Ti2NbTaAl8 (Cm)

This crystal was derived from Ti3TaAl8 (Cm; itself made from TiAl2 by substitution) by replacing 33.3% of the Ti by Nb in an ordered pattern.

Method
Structure relaxed by PBEsol in the program VASP. Relaxed separately: the machine-learned potential PET-OMAD-S.

Computing times, on virtual CPUs of a shared server
Method | k-points | One run
PBEsol (VASP) | 6×6×5 | 3.5 min on 2 CPUs
r2SCAN (VASP) | 6×6×5 | 2.9 min on 8 CPUs
PET-OMAD-S | n/a | under 1 s on 1 CPU
One run is the wall time to compute the 12-atom cell from scratch, at fixed geometry with those k-points, plus any analysis of its bands, orbitals and charges, which differs between methods.

The density of states is a broadened average over interpolated bands, and can be 20% or more from the value at the Fermi level itself. The k-mesh alone can make changes of about 3% in the density of states, so its trend here is hardly resolved.

Structure
Monoclinic, Cm (No. 8), with a = 7.814 Å, b = 7.931 Å, c = 6.385 Å, β = 107.7°
Al 2a (0.250, 0, 0.999), 4b (0.500, 0.250, 0.000), 4b (0.164, 0.251, 0.654), 4b (0.337, 0.252, 0.347), 2a (0.750, 0, 0.000)
Nb 2a (0.077, 0, 0.307)
Ti 2a (0.577, 0, 0.312), 2a (0.922, 0, 0.691)
Ta 2a (0.424, 0, 0.690)

Stability
At 0 K, PET-OMAD-S finds no imaginary vibration at the zone centre.

Properties
Method | Formation energy (eV/atom) | Volume per atom (Å³) | Bulk modulus (GPa) | Density of states within 0.4 eV of E_F (states/eV per atom)
PBEsol | −0.370 | 15.70 | n/a | 0.44
PET-OMAD-S | −0.372 | 15.70 | 118 | n/a

It has no band gap in PBEsol, and the states at the Fermi level are mainly Ti d and Nb d.